Relaxed structures: Pt4GeSi3

Biaxial strain was applied to Pt4GeSi3 in the (100) plane. Positive strain is tensile. Indices refer to the conventional cell of the ordered crystal (Pm). The atoms and the rest of the lattice relaxed, so that the only stress is the imposed one.

Pt4GeSi3 (Pm), relaxed in LDA (SIESTA):
{"group": "Pm", "cell": {"a": 5.631, "b": 3.593, "c": 5.96, "beta": 90.19}, "sites": [["Ge", "1a", 0.6801, 0, 0.0876], ["Pt", "1a", 0.0021, 0, 0.7978], ["Pt", "1a", 0.495, 0, 0.691], ["Pt", "1b", 0.0087, 0.5, 0.1927], ["Pt", "1b", 0.4944, 0.5, 0.3199], ["Si", "1a", 0.1799, 0, 0.4149], ["Si", "1b", 0.32, 0.5, 0.9143], ["Si", "1b", 0.8199, 0.5, 0.5819]]}

Pt4GeSi3 (Pm), -1.2% biaxial strain in the (100) plane, relaxed in r2SCAN (VASP):
{"group": "Pm", "cell": {"a": 5.739, "b": 3.58, "c": 5.941, "beta": 90.25}, "sites": [["Ge", "1a", 0.6825, 0, 0.0853], ["Pt", "1a", 0.4899, 0, 0.6944], ["Pt", "1a", 0.9978, 0, 0.795], ["Pt", "1b", 0.0119, 0.5, 0.194], ["Pt", "1b", 0.4971, 0.5, 0.3172], ["Si", "1a", 0.1802, 0, 0.4175], ["Si", "1b", 0.321, 0.5, 0.9183], ["Si", "1b", 0.8196, 0.5, 0.5782]]}

Pt4GeSi3 (Pm), -1.2% biaxial strain in the (100) plane, relaxed in PBEsol (GPAW):
{"group": "Pm", "cell": {"a": 5.71, "b": 3.574, "c": 5.919, "beta": 90.21}, "sites": [["Ge", "1a", 0.6816, 0, 0.0861], ["Pt", "1a", 0.003, 0, 0.7988], ["Pt", "1a", 0.4956, 0, 0.6916], ["Pt", "1b", 0.0074, 0.5, 0.1929], ["Pt", "1b", 0.4931, 0.5, 0.3174], ["Si", "1a", 0.1799, 0, 0.4164], ["Si", "1b", 0.3204, 0.5, 0.9162], ["Si", "1b", 0.819, 0.5, 0.5805]]}

Pt4GeSi3 (Pm), -1.2% biaxial strain in the (100) plane, relaxed in LDA (SIESTA):
{"group": "Pm", "cell": {"a": 5.709, "b": 3.551, "c": 5.889, "beta": 90.27}, "sites": [["Ge", "1a", 0.6815, 0, 0.087], ["Pt", "1a", 0.0037, 0, 0.7981], ["Pt", "1a", 0.4952, 0, 0.6912], ["Pt", "1b", 0.0084, 0.5, 0.1921], ["Pt", "1b", 0.4916, 0.5, 0.3192], ["Si", "1a", 0.1792, 0, 0.4161], ["Si", "1b", 0.3213, 0.5, 0.916], ["Si", "1b", 0.8192, 0.5, 0.5804]]}

Pt4GeSi3 (Pm), -2.4% biaxial strain in the (100) plane, relaxed in r2SCAN (VASP):
{"group": "Pm", "cell": {"a": 5.825, "b": 3.537, "c": 5.869, "beta": 90.35}, "sites": [["Ge", "1a", 0.6841, 0, 0.0852], ["Pt", "1a", 0.4894, 0, 0.695], ["Pt", "1a", 0.999, 0, 0.795], ["Pt", "1b", 0.0125, 0.5, 0.1931], ["Pt", "1b", 0.4943, 0.5, 0.317], ["Si", "1a", 0.1794, 0, 0.4186], ["Si", "1b", 0.3226, 0.5, 0.9197], ["Si", "1b", 0.8188, 0.5, 0.5763]]}

Pt4GeSi3 (Pm), -2.4% biaxial strain in the (100) plane, relaxed in PBEsol (GPAW):
{"group": "Pm", "cell": {"a": 5.796, "b": 3.53, "c": 5.847, "beta": 90.3}, "sites": [["Ge", "1a", 0.6834, 0, 0.0858], ["Pt", "1a", 0.0046, 0, 0.7989], ["Pt", "1a", 0.4956, 0, 0.6921], ["Pt", "1b", 0.0075, 0.5, 0.1923], ["Pt", "1b", 0.4901, 0.5, 0.3169], ["Si", "1a", 0.1796, 0, 0.4175], ["Si", "1b", 0.3213, 0.5, 0.9175], ["Si", "1b", 0.8179, 0.5, 0.5789]]}

Pt4GeSi3 (Pm), -2.4% biaxial strain in the (100) plane, relaxed in LDA (SIESTA):
{"group": "Pm", "cell": {"a": 5.799, "b": 3.508, "c": 5.817, "beta": 90.37}, "sites": [["Ge", "1a", 0.6833, 0, 0.0867], ["Pt", "1a", 0.005, 0, 0.798], ["Pt", "1a", 0.4954, 0, 0.6919], ["Pt", "1b", 0.0084, 0.5, 0.1916], ["Pt", "1b", 0.4887, 0.5, 0.3185], ["Si", "1a", 0.1791, 0, 0.4174], ["Si", "1b", 0.322, 0.5, 0.9173], ["Si", "1b", 0.8181, 0.5, 0.5786]]}

Pt4GeSi3 (Pm), -3.6% biaxial strain in the (100) plane, relaxed in r2SCAN (VASP):
{"group": "Pm", "cell": {"a": 5.797, "b": 3.493, "c": 5.926, "beta": 90.48}, "sites": [["Ge", "1a", 0.0851, 0, 0.6854], ["Pt", "1a", 0.6961, 0, 0.4889], ["Pt", "1a", 0.7945, 0, 0.9989], ["Pt", "1b", 0.1926, 0.5, 0.0136], ["Pt", "1b", 0.317, 0.5, 0.4922], ["Si", "1a", 0.42, 0, 0.1796], ["Si", "1b", 0.5739, 0.5, 0.8183], ["Si", "1b", 0.921, 0.5, 0.3231]]}

Pt4GeSi3 (Pm), -3.6% biaxial strain in the (100) plane, relaxed in PBEsol (GPAW):
{"group": "Pm", "cell": {"a": 5.775, "b": 3.487, "c": 5.893, "beta": 90.41}, "sites": [["Ge", "1a", 0.0859, 0, 0.685], ["Pt", "1a", 0.6928, 0, 0.4963], ["Pt", "1a", 0.7986, 0, 0.0052], ["Pt", "1b", 0.192, 0.5, 0.0076], ["Pt", "1b", 0.3165, 0.5, 0.4876], ["Si", "1a", 0.4188, 0, 0.1801], ["Si", "1b", 0.577, 0.5, 0.8169], ["Si", "1b", 0.9184, 0.5, 0.3212]]}

Pt4GeSi3 (Pm), -3.6% biaxial strain in the (100) plane, relaxed in LDA (SIESTA):
{"group": "Pm", "cell": {"a": 5.746, "b": 3.465, "c": 5.901, "beta": 90.53}, "sites": [["Ge", "1a", 0.0871, 0, 0.6854], ["Pt", "1a", 0.6932, 0, 0.496], ["Pt", "1a", 0.7971, 0, 0.0054], ["Pt", "1b", 0.1914, 0.5, 0.0089], ["Pt", "1b", 0.3181, 0.5, 0.4856], ["Si", "1a", 0.4188, 0, 0.18], ["Si", "1b", 0.5761, 0.5, 0.8169], ["Si", "1b", 0.9181, 0.5, 0.3217]]}

Pt4GeSi3 (Pm), -3.6% biaxial strain in the (100) plane, other dimensions held, relaxed in r2SCAN (VASP):
{"group": "Pm", "cell": {"a": 5.669, "b": 3.493, "c": 5.797, "beta": 90.15}, "sites": [["Ge", "1a", 0.6804, 0, 0.0846], ["Pt", "1a", 0.0056, 0, 0.7995], ["Pt", "1a", 0.4976, 0, 0.6915], ["Pt", "1b", 0.0053, 0.5, 0.1925], ["Pt", "1b", 0.4899, 0.5, 0.3168], ["Si", "1a", 0.1773, 0, 0.4182], ["Si", "1b", 0.3233, 0.5, 0.9186], ["Si", "1b", 0.8206, 0.5, 0.5783]]}

Pt4GeSi3 (Pm), -3.6% biaxial strain in the (100) plane, other dimensions held, relaxed in PBEsol (GPAW):
{"group": "Pm", "cell": {"a": 5.636, "b": 3.487, "c": 5.776, "beta": 90.13}, "sites": [["Ge", "1a", 0.6793, 0, 0.0855], ["Pt", "1a", 0.0095, 0, 0.8028], ["Pt", "1a", 0.5023, 0, 0.689], ["Pt", "1b", 0.0014, 0.5, 0.191], ["Pt", "1b", 0.4867, 0.5, 0.3175], ["Si", "1a", 0.1767, 0, 0.4172], ["Si", "1b", 0.3232, 0.5, 0.9167], ["Si", "1b", 0.8208, 0.5, 0.5803]]}

Pt4GeSi3 (Pm), -3.6% biaxial strain in the (100) plane, other dimensions held, relaxed in LDA (SIESTA):
{"group": "Pm", "cell": {"a": 5.631, "b": 3.465, "c": 5.746, "beta": 90.18}, "sites": [["Ge", "1a", 0.6788, 0, 0.086], ["Pt", "1a", 0.0101, 0, 0.8021], ["Pt", "1a", 0.5019, 0, 0.6887], ["Pt", "1b", 0.0025, 0.5, 0.1905], ["Pt", "1b", 0.4854, 0.5, 0.319], ["Si", "1a", 0.1758, 0, 0.4172], ["Si", "1b", 0.3243, 0.5, 0.9167], ["Si", "1b", 0.8214, 0.5, 0.5798]]}
